Relaxed structures: Cu2CdGeTe4

In Cu2CdGeTe4, one Cd atom in 5 was replaced by Ga or In. All runs used one cell of 40 atoms, in which the atoms and the lattice relaxed.

Ga substituting for Cd in Cu2CdGeTe4 (I-42m), 1 in 5, relaxed in r2SCAN:
{"group": "I-4", "cell": {"a": 13.784, "c": 12.045}, "sites": [["Cd", "8g", 0.0986, 0.3012, 0.5018], ["Cu", "2c", 0, 0.5, 0.25], ["Cu", "2d", 0, 0.5, 0.75], ["Cu", "8g", 0.0983, 0.802, 0.2468], ["Cu", "8g", 0.099, 0.8026, 0.7518], ["Ga", "2a", 0, 0, 0], ["Ge", "2b", 0, 0, 0.5], ["Ge", "8g", 0.1023, 0.2997, 0.0029], ["Te", "8g", 0.042, 0.6522, 0.1372], ["Te", "8g", 0.0473, 0.1427, 0.3637], ["Te", "8g", 0.0502, 0.1502, 0.8691], ["Te", "8g", 0.0597, 0.6479, 0.6405], ["Te", "8g", 0.2449, 0.2529, 0.1411]]}

Ga substituting for Cd in Cu2CdGeTe4 (I-42m), 1 in 5, relaxed in PBEsol:
{"group": "I-4", "cell": {"a": 13.665, "c": 11.936}, "sites": [["Cd", "8g", 0.0983, 0.3012, 0.5017], ["Cu", "2c", 0, 0.5, 0.25], ["Cu", "2d", 0, 0.5, 0.75], ["Cu", "8g", 0.0985, 0.8016, 0.2469], ["Cu", "8g", 0.0991, 0.8025, 0.7516], ["Ga", "2a", 0, 0, 0], ["Ge", "2b", 0, 0, 0.5], ["Ge", "8g", 0.1023, 0.2996, 0.0029], ["Te", "8g", 0.0429, 0.6518, 0.1385], ["Te", "8g", 0.0475, 0.1438, 0.3621], ["Te", "8g", 0.0502, 0.1502, 0.8667], ["Te", "8g", 0.059, 0.6481, 0.6419], ["Te", "8g", 0.2459, 0.2525, 0.1424]]}

In substituting for Cd in Cu2CdGeTe4 (I-42m), 1 in 5, relaxed in r2SCAN:
{"group": "I-4", "cell": {"a": 13.847, "c": 12.059}, "sites": [["Cd", "8g", 0.0999, 0.3002, 0.5005], ["Cu", "2c", 0, 0.5, 0.25], ["Cu", "2d", 0, 0.5, 0.75], ["Cu", "8g", 0.0991, 0.8001, 0.2497], ["Cu", "8g", 0.1003, 0.8009, 0.7491], ["Ge", "2b", 0, 0, 0.5], ["Ge", "8g", 0.1012, 0.3019, 0.0026], ["In", "2a", 0, 0, 0], ["Te", "8g", 0.0427, 0.6522, 0.1381], ["Te", "8g", 0.0472, 0.1423, 0.3632], ["Te", "8g", 0.0526, 0.1581, 0.8621], ["Te", "8g", 0.0576, 0.6476, 0.6388], ["Te", "8g", 0.2433, 0.2524, 0.1394]]}

In substituting for Cd in Cu2CdGeTe4 (I-42m), 1 in 5, relaxed in PBEsol:
{"group": "I-4", "cell": {"a": 13.724, "c": 11.948}, "sites": [["Cd", "8g", 0.0996, 0.3003, 0.5004], ["Cu", "2c", 0, 0.5, 0.25], ["Cu", "2d", 0, 0.5, 0.75], ["Cu", "8g", 0.099, 0.7998, 0.2498], ["Cu", "8g", 0.1006, 0.8007, 0.749], ["Ge", "2b", 0, 0, 0.5], ["Ge", "8g", 0.1012, 0.3017, 0.0024], ["In", "2a", 0, 0, 0], ["Te", "8g", 0.0435, 0.6518, 0.1394], ["Te", "8g", 0.0475, 0.1434, 0.3617], ["Te", "8g", 0.0526, 0.1581, 0.8594], ["Te", "8g", 0.057, 0.6477, 0.6402], ["Te", "8g", 0.2443, 0.2522, 0.1406]]}
